Relaxed structures from a DFT study of interstitial Ru in YOF (R-3m)

They can include metastable forms and reference structures, such as a clean host or a free molecule. Learned potentials proposed many of the starting structures, and made any amorphous part.

A periodic cell (F44O44RuY44, charge +3, atomic moments summing to 1 μB), relaxed in r2SCAN:
133
Lattice="-1.8981 -1.0959 12.5995 -11.3886 2.1917 -6.2998 3.7962 -10.9587 -6.2998" pbc="T T T"
O -7.584 -8.765 -10.303
O -5.69 -7.671 -8.603
O -7.6 -4.385 -8.596
Y -5.702 -5.493 -8.063
Y -7.582 -8.763 -8.033
Y -3.811 -8.737 -8.047
F -1.859 -9.854 -7.003
F -7.566 -6.57 -6.961
F -3.796 -6.579 -6.988
F -9.486 -3.265 -6.977
F -7.601 -8.774 -5.596
F -3.772 -8.752 -5.615
F -0.001 -8.762 -5.611
F -9.473 -5.464 -5.593
F -5.648 -5.479 -5.592
F -1.938 -5.487 -5.596
F -7.577 -2.152 -5.598
F -9.494 1.074 -5.623
Y -5.813 -3.354 -4.743
Y -5.685 -9.868 -4.583
Y -7.595 -6.594 -4.564
Y -3.791 -6.616 -4.569
Y 0.015 -6.604 -4.552
Y -9.516 -3.279 -4.553
Y -7.629 0.024 -4.574
Y -1.887 -9.852 -4.54
Y 1.906 -9.848 -4.537
O -5.685 -7.673 -4.016
O -1.9 -7.662 -3.995
O 1.894 -7.67 -3.997
O -7.582 -4.373 -3.981
O -3.797 -4.152 -3.983
O -5.493 -1.21 -3.987
O -9.482 -1.09 -4.001
Ru -3.796 -2.192 -3.15
O -5.703 -9.862 -2.306
O -1.888 -9.852 -2.293
O 1.916 -9.855 -2.281
O -7.597 -6.569 -2.292
O -3.797 -6.57 -2.307
O 0.012 -6.573 -2.274
O -9.491 -3.287 -2.28
O -5.491 -3.168 -2.314
O -2.1 -3.173 -2.314
O -3.796 -0.23 -2.318
O -11.379 0 -2.288
O -7.582 0 -2.317
Y -9.488 -7.651 -1.735
Y -5.711 -7.698 -1.74
Y -1.875 -7.694 -1.723
Y 1.914 -7.672 -1.718
Y -7.628 -4.398 -1.726
Y 0.037 -4.406 -1.726
Y -9.513 -1.095 -1.729
Y -3.796 -4.523 -1.556
Y -5.812 -1.021 -1.559
Y -1.78 -1.028 -1.558
F -7.609 -8.781 -0.707
F -3.798 -8.773 -0.69
F 0.008 -8.781 -0.663
F -9.482 -5.472 -0.703
F -5.721 -5.444 -0.71
F -1.872 -5.447 -0.699
F -7.571 -2.225 -0.705
F -0.015 -2.229 -0.704
F -9.47 1.098 -0.69
F -3.794 -2.189 -0.554
F 0.027 -10.993 0.708
F -9.517 -7.676 0.66
F -5.702 -7.655 0.662
F -1.896 -7.664 0.69
F -7.603 -4.384 0.679
F -3.794 -4.431 0.722
F 0.005 -4.386 0.693
F -9.475 -1.106 0.674
F -5.728 -1.066 0.721
F -1.855 -1.074 0.72
Y -7.608 -8.765 1.718
Y -3.819 -8.743 1.723
Y 0.017 -8.739 1.74
Y -9.501 -5.482 1.733
Y -5.719 -5.485 1.75
Y -11.366 -2.192 1.729
Y -1.889 -5.486 1.764
Y -7.601 -2.199 1.752
Y -3.793 -2.19 1.77
Y 0.007 -2.192 1.759
O -5.706 -9.864 2.274
O -1.897 -9.867 2.307
O 1.903 -9.867 2.292
O -7.61 -6.583 2.281
O -3.806 -6.585 2.293
O 0.008 -6.574 2.305
O -9.5 -3.287 2.288
O -5.695 -3.286 2.273
O -1.894 -3.287 2.295
O -11.388 0 2.28
O -7.595 0.009 2.29
O -3.784 0.002 2.296
O -3.795 -8.775 3.995
O -0.009 -8.764 4.016
O -5.706 -5.481 4.003
O -1.895 -5.487 4.01
O -11.397 -2.196 4
O -7.596 -2.191 4.005
O -3.795 -2.192 4.027
Y -3.808 -6.585 4.54
Y -9.498 -3.286 4.54
Y -5.697 -3.289 4.529
Y -1.889 -3.279 4.548
Y -7.601 0.008 4.536
Y -1.903 -9.821 4.569
Y -0.01 -6.568 4.583
Y -11.363 -0.007 4.553
Y -3.772 0.007 4.55
F -0.048 -10.958 5.591
F -1.923 -7.686 5.614
F -7.634 -4.405 5.579
F -3.762 -4.413 5.578
F -0.015 -4.372 5.625
F -9.496 -1.092 5.606
F -1.887 -1.094 5.62
F -5.697 -1.046 5.577
F -5.696 -3.287 6.853
F -0.021 -6.575 6.989
F -1.92 -3.253 7.004
F -7.619 -0.031 6.998
Y -3.678 -4.457 7.858
Y -5.695 -0.955 7.855
Y -1.863 -1.08 8.025
O -1.909 -5.478 8.616
O -3.999 -2.31 8.613
O -1.908 -1.105 10.281

A periodic cell (F44O44RuY44, charge +5, atomic moments summing to 2.7 μB), relaxed in r2SCAN:
133
Lattice="-1.8981 -1.0959 12.5995 -11.3886 2.1917 -6.2998 3.7962 -10.9587 -6.2998" pbc="T T T"
O -7.578 -8.762 -10.294
O -5.684 -7.677 -8.614
O -7.607 -4.387 -8.605
Y -3.814 -8.734 -8.068
Y -5.708 -5.509 -8.088
Y -7.567 -8.76 -8.037
F -1.815 -9.847 -7.014
F -3.8 -6.594 -7.002
F -9.456 -3.258 -6.959
F -7.541 -6.558 -6.944
F -7.578 -8.764 -5.6
F -3.748 -8.766 -5.625
F 0.004 -8.747 -5.598
F -9.448 -5.45 -5.571
F -5.602 -5.481 -5.573
F -1.982 -5.495 -5.586
F -7.555 -2.11 -5.59
F -9.525 1.066 -5.641
Y -5.852 -3.373 -4.871
Y -5.673 -9.878 -4.593
Y -3.787 -6.687 -4.595
Y -7.583 -6.587 -4.559
Y -7.697 0.062 -4.616
Y -1.872 -9.843 -4.517
Y 1.911 -9.833 -4.512
Y 0.017 -6.608 -4.532
Y -9.521 -3.279 -4.535
O -5.679 -7.682 -4.018
O -1.895 -7.657 -3.982
O 1.888 -7.665 -3.986
O -3.798 -3.969 -4.049
O -5.331 -1.3 -4.047
O -9.482 -1.089 -3.995
O -7.538 -4.344 -3.946
Ru -3.796 -2.193 -3.15
O -7.535 -0.02 -2.352
O -5.713 -9.855 -2.311
O -1.881 -9.834 -2.291
O 1.933 -9.846 -2.269
O -7.609 -6.576 -2.289
O 0.028 -6.581 -2.255
O -3.802 -6.526 -2.323
O -9.506 -3.285 -2.268
O -5.333 -3.076 -2.253
O -2.261 -3.085 -2.253
O -3.795 -0.415 -2.252
O -11.367 -0.001 -2.283
Y 0.044 -10.94 -1.753
Y -9.5 -7.658 -1.741
Y -5.722 -7.706 -1.744
Y -1.867 -7.695 -1.715
Y 1.932 -7.68 -1.703
Y -7.699 -4.436 -1.687
Y 0.103 -4.445 -1.685
Y -9.515 -1.093 -1.728
Y -3.797 -4.569 -1.421
Y -5.849 -0.993 -1.431
Y -1.742 -1.011 -1.43
F -7.636 -8.796 -0.728
F -3.799 -8.769 -0.696
F -9.504 -5.482 -0.699
F -5.754 -5.401 -0.719
F -1.847 -5.417 -0.704
F -7.549 -2.261 -0.719
F -0.038 -2.273 -0.71
F -9.44 1.088 -0.703
F 0.016 -8.794 -0.637
F -3.794 -2.2 -0.409
F -9.543 -7.688 0.645
F -5.711 -7.643 0.637
F 0.059 -11.037 0.719
F -1.895 -7.669 0.696
F -7.631 -4.389 0.687
F 0.021 -4.399 0.709
F -9.459 -1.116 0.66
F -3.79 -4.486 0.776
F -5.762 -1.035 0.769
F -1.822 -1.048 0.77
Y -7.627 -8.757 1.703
Y -3.827 -8.742 1.715
Y 0.027 -8.732 1.745
Y -9.517 -5.485 1.737
Y -11.365 -2.194 1.728
Y -5.739 -5.497 1.753
Y -1.878 -5.497 1.784
Y -7.615 -2.203 1.759
Y -3.788 -2.186 1.816
Y 0.006 -2.196 1.781
O -5.699 -3.288 2.241
O -5.723 -9.856 2.254
O -1.892 -9.912 2.323
O 1.915 -9.861 2.29
O -7.629 -6.591 2.269
O -3.814 -6.604 2.291
O 0.018 -6.582 2.311
O -9.513 -3.285 2.282
O -1.89 -3.29 2.3
O -11.374 -0.002 2.268
O -7.598 0.018 2.296
O -3.776 0.009 2.308
O -3.799 -8.78 3.982
O -0.015 -8.755 4.018
O -5.715 -5.488 3.991
O -1.893 -5.497 4.004
O -11.398 -2.198 3.995
O -7.601 -2.189 3.998
O -3.791 -2.19 4.057
Y -3.823 -6.594 4.516
Y -9.497 -3.282 4.518
Y -5.703 -3.293 4.483
Y -1.876 -3.276 4.54
Y -11.359 -0.008 4.535
Y -7.613 0.018 4.516
Y -1.908 -9.751 4.594
Y -0.022 -6.56 4.593
F -7.668 -4.431 5.53
F -3.729 -4.444 5.529
F -5.701 -0.992 5.524
F -0.093 -10.957 5.573
F -1.947 -7.672 5.625
F -0.031 -4.362 5.638
F -9.512 -1.08 5.59
F -1.86 -1.089 5.612
F -5.696 -3.278 6.707
F -0.05 -6.566 7.001
F -1.942 -3.217 7.018
F -7.643 -0.064 7.005
Y -3.642 -4.486 7.73
Y -5.693 -0.911 7.721
Y -1.792 -1.043 7.986
O -4.158 -2.404 8.554
O -1.956 -5.458 8.651
O -1.954 -1.135 10.245

A periodic cell (F22O22RuY22, charge -2), relaxed in r2SCAN:
67
Lattice="7.5924 -6.5752 0 -7.5924 -2.1917 6.2998 -1.8981 -7.6711 -6.2998" pbc="T T T"
F 0.197 -8.787 -5.776
F 1.961 -11.981 -5.597
O -1.902 -7.605 -4.775
Y 3.835 -13.123 -4.599
Y 1.917 -9.85 -4.571
Y -1.887 -9.76 -4.559
O -0.029 -10.931 -4.068
O 3.805 -10.968 -3.972
Ru -0.966 -6.851 -3.051
O -0.004 -13.105 -2.356
O -5.708 -9.856 -2.345
O -2.005 -9.863 -2.295
O 1.856 -9.849 -2.34
O -3.851 -6.677 -2.31
O 5.698 -9.893 -2.235
Y -5.721 -7.645 -1.864
Y -3.826 -10.974 -1.755
Y 3.778 -10.998 -1.753
Y -0.044 -10.926 -1.799
Y 1.7 -7.652 -1.788
Y 5.663 -7.702 -1.696
Y -0.004 -4.439 -1.736
Y -2.043 -7.822 -1.248
O -0.078 -6.526 -1.183
F -0.01 -15.316 -0.944
F -5.652 -12.079 -0.768
F -1.881 -11.983 -0.794
F 1.875 -11.987 -0.748
F 3.723 -8.824 -0.741
F 0.016 -2.158 -0.679
F -3.926 -8.912 -0.557
F 2.042 -5.344 -0.649
F -0.083 -8.99 -0.541
F -2.302 -5.545 -0.457
F -1.86 -14.042 0.499
F -5.583 -7.539 0.547
F 1.867 -7.687 0.647
F 5.559 -7.747 0.627
F -3.74 -11.08 0.683
F -0.01 -11.025 0.731
F -0.061 -4.342 0.671
F -3.9 -4.301 0.775
F -1.897 -7.71 0.98
Y -7.366 -8.739 1.299
Y 3.766 -8.756 1.688
Y -5.686 -5.457 1.726
Y 1.868 -5.455 1.66
Y -1.892 -5.426 1.749
Y -1.846 -12.123 1.776
Y -3.762 -8.796 1.838
Y 0.007 -8.786 1.777
O -5.588 -9.852 2.19
O 3.756 -6.554 2.206
O -7.503 -6.547 2.238
O -1.9 -9.929 2.334
O 1.86 -9.838 2.298
O -3.801 -6.572 2.312
O 0.02 -6.551 2.277
O -1.917 -3.265 2.278
O -3.824 -8.779 4.046
O -0.048 -8.768 4.008
O -5.682 -5.465 3.988
O -1.889 -5.481 3.992
Y -0.016 -6.544 4.515
Y -5.719 -3.317 4.522
Y -3.792 -6.569 4.558
F -1.912 -7.659 5.598

A periodic cell (F22O22RuY22, charge -2), relaxed in r2SCAN:
67
Lattice="7.5924 -6.5752 0 -7.5924 -2.1917 6.2998 -1.8981 -7.6711 -6.2998" pbc="T T T"
F 2.068 -11.979 -5.585
F -0.028 -8.762 -5.586
Y 3.772 -13.151 -4.559
Y -1.935 -9.899 -4.571
Y 1.875 -9.909 -4.557
Y -0.013 -6.487 -4.31
O -0.037 -10.984 -4.023
O 3.818 -10.963 -3.971
O -1.998 -7.768 -4.029
O 1.915 -7.818 -4.043
O 1.225 -5.841 -2.62
O -0.061 -13.153 -2.257
O -1.963 -10.025 -2.304
O 1.894 -9.966 -2.282
O -5.721 -9.83 -2.305
O -3.954 -6.609 -2.329
O 5.617 -9.776 -2.243
Y 0.094 -3.967 -1.914
Y -2.161 -7.863 -1.79
Y -3.873 -11.015 -1.724
Y -0.016 -10.971 -1.725
Y 3.814 -11.001 -1.743
Y -5.79 -7.662 -1.717
Y 1.927 -7.699 -1.74
Y 5.67 -7.624 -1.722
Ru -0.39 -6.26 -1.388
F 1.87 -12.093 -0.65
F -0.028 -8.897 -0.682
F 3.748 -8.758 -0.657
F -7.634 -8.735 -0.672
F -1.944 -12.111 -0.645
F -5.714 -12 -0.645
F -3.954 -8.828 -0.634
F 0 -2.043 -0.643
F -2.281 -5.74 -0.44
F 2.096 -5.216 -0.407
F -0.029 -10.904 0.635
F -1.909 -14.284 0.749
F -3.79 -10.979 0.669
F -1.977 -7.828 0.74
F -5.754 -7.679 0.741
F 5.617 -7.695 0.689
F 1.836 -7.633 0.669
F -3.876 -4.311 0.704
F -0.135 -4.325 0.669
Y -1.963 -12.017 1.725
Y -0.063 -8.754 1.696
Y 3.74 -8.74 1.72
Y -5.686 -5.423 1.695
Y -3.884 -8.78 1.782
Y -1.948 -5.49 1.771
Y 1.821 -5.485 1.753
O -7.64 -6.333 2.164
O -1.928 -9.87 2.315
O 1.841 -9.778 2.265
O -3.823 -6.58 2.275
O -0.061 -6.556 2.321
O 3.709 -6.563 2.28
O -1.985 -3.305 2.311
O -5.535 -5.251 3.949
O -3.739 -8.768 4.035
O -0.027 -8.734 3.994
O -1.951 -5.506 4.051
Y -3.885 -6.597 4.552
Y -0.044 -6.579 4.614
Y -5.691 -3.164 4.59
F -1.879 -7.687 5.641

A periodic cell (F22O22RuY22, charge -2), relaxed in r2SCAN:
67
Lattice="7.5924 -6.5752 0 -7.5924 -2.1917 6.2998 -1.8981 -7.6711 -6.2998" pbc="T T T"
F -0.04 -8.787 -5.596
Y 3.794 -13.148 -4.58
Y 1.866 -9.861 -4.556
Y -1.911 -9.854 -4.524
O -0.02 -10.962 -3.981
O 3.775 -10.963 -4.035
O -1.92 -7.7 -3.986
O 1.881 -7.677 -4.022
O -0.02 -13.163 -2.262
O -5.688 -9.78 -2.282
O 1.894 -9.848 -2.312
O -3.807 -6.596 -2.32
O -1.933 -9.908 -2.229
O 5.568 -9.855 -2.167
O -0.059 -6.76 -2.16
Y 3.763 -10.946 -1.813
Y -3.884 -11.023 -1.712
Y -0.037 -10.969 -1.711
Y -1.961 -7.755 -1.697
Y -5.715 -7.673 -1.727
Y 1.908 -7.656 -1.712
Y 5.715 -7.689 -1.714
Y -0.259 -4.603 -1.435
F 1.932 -12.011 -0.858
F -1.927 -12.078 -0.651
F -3.863 -8.768 -0.651
F 3.727 -8.665 -0.654
F 0.09 -8.928 -0.644
F -7.585 -8.771 -0.635
F -2.063 -5.688 -0.57
F 1.879 -5.449 -0.606
F -5.678 -11.989 -0.519
F -0.111 -2.2 -0.529
F -1.783 -7.882 0.604
F 1.851 -7.527 0.64
F -3.505 -4.183 0.556
F -1.934 -14.305 0.661
F 0.028 -11.155 0.655
F -3.769 -10.957 0.709
F 5.663 -7.652 0.742
F -5.759 -7.563 0.652
F 3.787 -4.383 0.68
F -0.035 -4.421 0.818
Y -5.225 -5.333 1.357
Y -3.778 -8.83 1.736
Y 0.006 -8.809 1.73
Y -1.881 -12.064 1.777
Y -7.601 -8.783 1.811
Y 3.823 -8.719 1.753
Y 1.902 -5.493 1.759
Y -1.835 -5.484 1.851
O 1.924 -9.672 2.013
O -3.56 -6.723 2.063
O -1.883 -9.913 2.33
O 0.014 -6.607 2.327
O 3.781 -6.531 2.3
O -1.875 -3.274 2.365
O -7.969 -6.801 2.516
Ru -6.375 -5.749 3.339
O -4.493 -4.78 3.472
O -3.79 -8.792 3.982
O 0.013 -8.779 4.021
O -1.841 -5.528 4.073
Y -3.865 -6.576 4.485
Y -5.664 -3.309 4.529
Y 0.008 -6.625 4.611
F -1.914 -7.725 5.627

A periodic cell (F22O22RuY22, charge +5, net moment 3 μB), relaxed in HSE06:
67
Lattice="7.5924 -6.5752 0 -7.5924 -2.1917 6.2998 -1.8981 -7.6711 -6.2998" pbc="T T T"
F 0.017 -8.69 -5.613
Y 1.757 -9.928 -4.901
Y 3.77 -13.18 -4.527
Y -1.885 -9.876 -4.53
O 3.791 -10.496 -4.075
O 0.077 -10.906 -3.964
O -1.885 -7.638 -3.993
Ru 3.797 -8.767 -3.151
O 0.097 -6.592 -2.351
O -0.005 -13.129 -2.319
O -1.878 -9.855 -2.309
O -3.799 -6.469 -2.341
O -5.718 -9.859 -2.242
O 2.291 -9.647 -2.242
O 5.303 -9.644 -2.247
O 3.804 -7.036 -2.227
Y -0.028 -10.972 -1.762
Y -3.796 -10.949 -1.832
Y -5.75 -7.669 -1.773
Y -1.871 -7.669 -1.8
Y 0.086 -4.418 -1.711
Y 3.8 -11.119 -1.381
Y 1.774 -7.597 -1.413
Y 5.837 -7.606 -1.403
F -1.811 -12.092 -0.8
F -3.792 -8.605 -0.826
F 1.833 -11.996 -0.667
F 0.045 -8.829 -0.73
F -7.678 -8.741 -0.709
F 1.999 -5.467 -0.708
F -1.815 -5.446 -0.718
F -0.013 -2.268 -0.69
F 3.8 -8.796 -0.36
F -3.796 -10.929 0.356
F -1.997 -14.258 0.706
F -0.043 -10.895 0.725
F -5.775 -7.706 0.715
F -1.831 -7.731 0.664
F 0.087 -4.409 0.705
F 3.876 -4.382 0.723
F 1.814 -7.635 0.796
F 5.784 -7.595 0.804
F -3.798 -4.545 0.823
Y -1.772 -12.127 1.409
Y -3.797 -8.607 1.378
Y -7.677 -8.732 1.706
Y 0.031 -8.753 1.758
Y 3.798 -8.777 1.829
Y -5.719 -5.482 1.796
Y -1.84 -5.482 1.769
Y 1.906 -5.472 1.784
O -5.299 -10.083 2.245
O -2.288 -10.078 2.24
O -1.872 -3.291 2.239
O 1.88 -9.871 2.305
O -3.792 -6.681 2.337
O -7.687 -6.557 2.347
O 0.008 -6.596 2.315
O 3.806 -6.577 2.309
O -0.074 -8.82 3.96
O -5.705 -5.512 3.989
O -1.905 -5.478 3.987
Y -0.006 -6.582 4.511
Y -3.768 -6.547 4.523
Y -5.705 -3.275 4.527
F -3.883 -4.46 5.493
F -1.974 -7.673 5.574

A periodic cell (F22O22RuY22, charge +4, net moment 2 μB), relaxed in HSE06:
67
Lattice="7.5924 -6.5752 0 -7.5924 -2.1917 6.2998 -1.8981 -7.6711 -6.2998" pbc="T T T"
F 0.019 -8.709 -5.605
Y 1.764 -9.953 -4.829
Y 3.776 -13.164 -4.527
Y -1.9 -9.87 -4.534
O 0.041 -10.928 -3.979
O 3.773 -10.613 -4.016
O -1.886 -7.645 -3.996
Ru 3.797 -8.767 -3.149
O 0.003 -13.134 -2.318
O -5.706 -9.869 -2.26
O -1.882 -9.864 -2.303
O 2.207 -9.717 -2.287
O 5.356 -9.667 -2.266
O 3.822 -6.917 -2.285
O 0.082 -6.591 -2.344
O -3.797 -6.519 -2.325
Y -3.794 -10.953 -1.798
Y -0.011 -10.968 -1.763
Y -5.739 -7.685 -1.772
Y -1.872 -7.683 -1.791
Y 0.059 -4.405 -1.726
Y 3.785 -11.122 -1.465
Y 1.814 -7.622 -1.501
Y 5.831 -7.581 -1.475
F -1.808 -12.086 -0.76
F -3.791 -8.646 -0.773
F 1.844 -12.025 -0.67
F 0.036 -8.814 -0.73
F -7.65 -8.745 -0.699
F -1.834 -5.454 -0.728
F 1.969 -5.472 -0.717
F -0.013 -2.246 -0.697
F 3.78 -8.764 -0.44
F -3.776 -10.96 0.435
F -1.967 -14.253 0.716
F -0.035 -10.908 0.725
F -5.757 -7.701 0.727
F -1.841 -7.704 0.668
F 0.059 -4.403 0.694
F 3.848 -4.4 0.712
F 1.811 -7.641 0.756
F 5.769 -7.595 0.765
F -3.798 -4.503 0.77
Y -1.813 -12.102 1.496
Y -3.782 -8.605 1.462
Y -7.653 -8.743 1.721
Y 0.016 -8.756 1.758
Y 3.796 -8.773 1.794
Y -5.718 -5.467 1.787
Y -1.852 -5.466 1.768
Y 1.896 -5.488 1.771
O -5.349 -10.062 2.267
O -2.206 -10.01 2.288
O 1.885 -9.862 2.3
O -7.673 -6.557 2.338
O -3.793 -6.631 2.321
O 0 -6.59 2.313
O 3.803 -6.583 2.301
O -1.884 -3.282 2.256
O -0.038 -8.797 3.973
O -5.705 -5.507 3.992
O -1.904 -5.473 3.995
Y -3.775 -6.564 4.523
Y 0.005 -6.566 4.524
Y -5.69 -3.281 4.53
F -3.869 -4.46 5.532
F -1.945 -7.654 5.585

A periodic cell (F22O22RuY22, charge +3, net moment 1 μB), relaxed in HSE06:
67
Lattice="7.5924 -6.5752 0 -7.5924 -2.1917 6.2998 -1.8981 -7.6711 -6.2998" pbc="T T T"
F 0.012 -8.733 -5.609
Y 1.794 -9.927 -4.751
Y 3.788 -13.156 -4.537
Y -1.904 -9.867 -4.54
O 0.026 -10.94 -3.983
O 3.798 -10.697 -3.986
O 2.12 -7.801 -3.993
O -1.88 -7.653 -3.996
Ru 3.797 -8.767 -3.152
O 0.003 -13.137 -2.313
O -5.699 -9.87 -2.274
O -1.887 -9.868 -2.3
O 2.129 -9.733 -2.312
O 5.474 -9.733 -2.311
O 3.797 -6.837 -2.319
O 0.033 -6.569 -2.319
O -3.8 -6.545 -2.324
Y -3.795 -10.955 -1.775
Y 0.001 -10.96 -1.765
Y -5.727 -7.685 -1.767
Y -1.891 -7.684 -1.775
Y 0.013 -4.375 -1.742
Y 3.797 -11.086 -1.552
Y 1.795 -7.607 -1.558
Y 5.8 -7.606 -1.552
F -1.823 -12.073 -0.735
F 1.862 -12.025 -0.689
F -7.627 -8.753 -0.694
F 0.019 -8.804 -0.722
F -3.792 -8.684 -0.738
F -1.86 -5.465 -0.711
F 1.946 -5.464 -0.712
F -0.011 -2.226 -0.694
F 3.805 -8.76 -0.518
F -3.802 -10.963 0.515
F -1.943 -14.261 0.708
F -0.016 -10.923 0.718
F -5.73 -7.685 0.708
F -1.859 -7.701 0.685
F 1.825 -7.652 0.731
F 5.756 -7.605 0.739
F -3.798 -4.465 0.735
F 0.038 -4.397 0.69
F 3.84 -4.393 0.715
Y -3.795 -8.639 1.548
Y -1.793 -12.119 1.555
Y -7.602 -8.776 1.739
Y 0.001 -8.765 1.761
Y 3.797 -8.771 1.771
Y -5.699 -5.466 1.771
Y -1.863 -5.465 1.763
Y 1.894 -5.488 1.763
O -2.126 -9.992 2.308
O 1.889 -9.858 2.297
O -7.623 -6.581 2.316
O -3.79 -6.605 2.32
O -0.001 -6.588 2.31
O 3.802 -6.582 2.293
O -1.891 -3.281 2.27
O -0.024 -8.786 3.98
O -5.709 -5.497 3.993
O -1.902 -5.472 4.003
Y -3.785 -6.57 4.533
Y 0.006 -6.567 4.534
Y -5.686 -3.283 4.536
F -1.94 -7.661 5.581
F -3.855 -4.449 5.558

A periodic cell (F22O22RuY22, charge +2), relaxed in HSE06:
67
Lattice="7.5924 -6.5752 0 -7.5924 -2.1917 6.2998 -1.8981 -7.6711 -6.2998" pbc="T T T"
F 0.006 -8.736 -5.617
Y 1.833 -9.908 -4.744
Y 3.798 -13.127 -4.532
Y -1.896 -9.859 -4.548
O 0.032 -10.936 -3.997
O 3.8 -10.74 -4.003
O 2.08 -7.779 -4.009
O -1.871 -7.644 -3.991
Ru 3.797 -8.767 -3.152
O 0.009 -13.135 -2.318
O -5.699 -9.869 -2.26
O -1.882 -9.863 -2.31
O 2.089 -9.756 -2.298
O 5.513 -9.755 -2.294
O 3.795 -6.793 -2.303
O 0.039 -6.568 -2.308
O -3.794 -6.533 -2.318
Y -3.788 -10.961 -1.795
Y 0.024 -10.947 -1.776
Y -5.716 -7.673 -1.762
Y -1.886 -7.675 -1.771
Y -0.011 -4.37 -1.752
Y 3.798 -11.042 -1.565
Y 1.83 -7.628 -1.565
Y 5.762 -7.626 -1.56
F -1.813 -12.076 -0.747
F 1.866 -12.036 -0.689
F -7.621 -8.752 -0.699
F 0.009 -8.797 -0.712
F -3.785 -8.671 -0.745
F -1.864 -5.47 -0.7
F 1.936 -5.466 -0.699
F -0.005 -2.224 -0.687
F 3.804 -8.753 -0.426
F -3.802 -10.964 0.422
F -1.933 -14.26 0.695
F -0.006 -10.929 0.709
F -5.726 -7.681 0.698
F -1.863 -7.691 0.685
F 1.814 -7.65 0.745
F 5.772 -7.591 0.746
F -3.806 -4.475 0.74
F 0.032 -4.398 0.695
F 3.832 -4.4 0.709
Y -1.827 -12.098 1.562
Y -3.795 -8.685 1.561
Y -7.578 -8.781 1.75
Y -0.022 -8.779 1.773
Y 3.791 -8.765 1.791
Y -5.704 -5.476 1.768
Y -1.874 -5.477 1.759
Y 1.894 -5.484 1.758
O -2.086 -9.97 2.295
O 1.884 -9.863 2.307
O -7.628 -6.583 2.306
O -3.796 -6.616 2.313
O -0.007 -6.59 2.315
O 3.808 -6.575 2.3
O -1.891 -3.282 2.256
O -0.029 -8.789 3.994
O -5.718 -5.507 3.988
O -1.907 -5.479 3.996
Y -3.795 -6.599 4.528
Y 0.006 -6.57 4.539
Y -5.694 -3.291 4.544
F -1.933 -7.655 5.587
F -3.869 -4.463 5.551

A periodic cell (F22O22RuY22, charge +1, net moment 1 μB), relaxed in HSE06:
67
Lattice="7.5924 -6.5752 0 -7.5924 -2.1917 6.2998 -1.8981 -7.6711 -6.2998" pbc="T T T"
F -0.025 -8.758 -5.642
Y 1.837 -9.85 -4.718
Y -1.902 -9.852 -4.555
Y 3.791 -13.114 -4.536
O 1.858 -7.641 -4.071
O 0.023 -10.935 -4
O 3.824 -10.777 -3.986
O -1.894 -7.65 -3.988
Ru 3.798 -8.768 -3.151
O 0.005 -13.132 -2.316
O -5.692 -9.861 -2.269
O -1.888 -9.87 -2.313
O 2.039 -9.75 -2.325
O 3.772 -6.759 -2.316
O -0.018 -6.554 -2.279
O -3.802 -6.531 -2.32
O 5.736 -9.891 -2.232
Y -3.784 -10.964 -1.78
Y 0.03 -10.937 -1.773
Y -5.707 -7.66 -1.752
Y -1.904 -7.671 -1.76
Y 0.007 -4.377 -1.737
Y 3.842 -11.007 -1.59
Y 5.759 -7.683 -1.585
Y 1.799 -7.616 -1.635
F -1.827 -12.064 -0.716
F 1.877 -11.995 -0.718
F -0.006 -8.794 -0.713
F -7.615 -8.746 -0.697
F -3.782 -8.681 -0.749
F 1.951 -5.469 -0.686
F 0.028 -2.2 -0.661
F -1.898 -5.531 -0.639
F 3.858 -8.803 -0.44
F -3.854 -10.931 0.437
F -5.69 -7.617 0.635
F -1.949 -14.257 0.681
F 0.009 -10.931 0.709
F -1.875 -7.729 0.713
F 1.831 -7.661 0.712
F 5.758 -7.596 0.746
F -3.809 -4.475 0.747
F 0.026 -4.403 0.694
F 3.837 -4.378 0.719
Y -1.797 -12.109 1.63
Y -3.839 -8.718 1.588
Y -7.599 -8.772 1.733
Y -1.883 -5.49 1.749
Y 1.894 -5.479 1.75
Y -0.027 -8.788 1.77
Y 3.786 -8.76 1.777
Y -5.687 -5.479 1.757
O -2.036 -9.974 2.32
O 1.89 -9.855 2.309
O -7.573 -6.596 2.275
O -3.788 -6.62 2.319
O -0.003 -6.593 2.312
O 3.797 -6.569 2.299
O -1.899 -3.289 2.265
O -0.02 -8.789 3.997
O -5.697 -5.499 3.984
O -1.896 -5.484 3.998
Y -3.789 -6.611 4.534
Y 0.006 -6.575 4.546
Y -5.689 -3.298 4.551
F -1.937 -7.676 5.577
F -3.859 -4.458 5.55
